Monoclinic Rh3PtGa2 from first principles

The starting structure is a calculated one from the Alexandria database (agm003421835).

How was it computed?
We optimised the atoms and lattice with plane-wave r2SCAN in our DFT code, keeping the symmetry. For comparison we relaxed it with the hybrid HSE06 (our DFT code) and PBEsol (our DFT code).

Computing times, on virtual CPUs of a shared AMD EPYC server
Method | k-points | One run
r2SCAN (our DFT code) | 8×13×6 | 97 s on 1 CPU
PBEsol (our DFT code) | 8×13×6 | 62 s on 1 CPU
TPSS (VASP) | 8×13×6 | not given
TM (VASP) | 8×13×6 | not given
HSE06 (our DFT code) | 7×11×5 | 60 s on 4 CPUs
HISS (our DFT code) | 7×11×5 | 70 s on 4 CPUs
One run is the wall time to compute the 6-atom cell from scratch, at fixed geometry with those k-points, plus any analysis of its bands, orbitals and charges, which differs between methods.

HSE06 tends to make a metal's bands too wide and its moments too large, so a GGA is often nearer to measurement. The density of states is a broadened average over interpolated bands, and can be 20% or more from the value at the Fermi level itself.

Where are the atoms?
The crystal is monoclinic (P2/m). Its primitive cell in JSON:
{"lattice_angstrom": [[4.5359, 0.0, 0.0074], [0.0, 2.8517, 0.0], [-0.9955, 0.0, 6.4741]], "species": ["Ga", "Ga", "Rh", "Rh", "Rh", "Pt"], "fractional": [[0.2128, 0.5, 0.3212], [0.7872, 0.5, 0.6788], [0.0, 0.0, 0.0], [0.274, 0.0, 0.6467], [0.726, 0.0, 0.3533], [0.5, 0.5, 0.0]]}

What does the calculation predict?
Formation energy (eV/atom): r2SCAN gives −0.503, HSE06 gives −0.643, PBEsol gives −0.487
Volume per atom (Å³): r2SCAN gives 13.96, HSE06 gives 13.86, PBEsol gives 13.78
Bulk modulus (GPa): HSE06 gives 231, PBEsol gives 236
Density of states at E_F (states/eV per atom): r2SCAN gives 0.66, HSE06 gives 0.48, PBEsol gives 0.69
Shear modulus (GPa): HSE06 gives 85, PBEsol gives 95
Debye temperature from elasticity (K): HSE06 gives 358, PBEsol gives 377

It has no band gap in r2SCAN, and the states at the Fermi level are mainly Rh d and Pt d. It has none in HSE06 or HISS either.

What is known of its stability?
At 0 K, r2SCAN finds no imaginary vibration at the zone centre.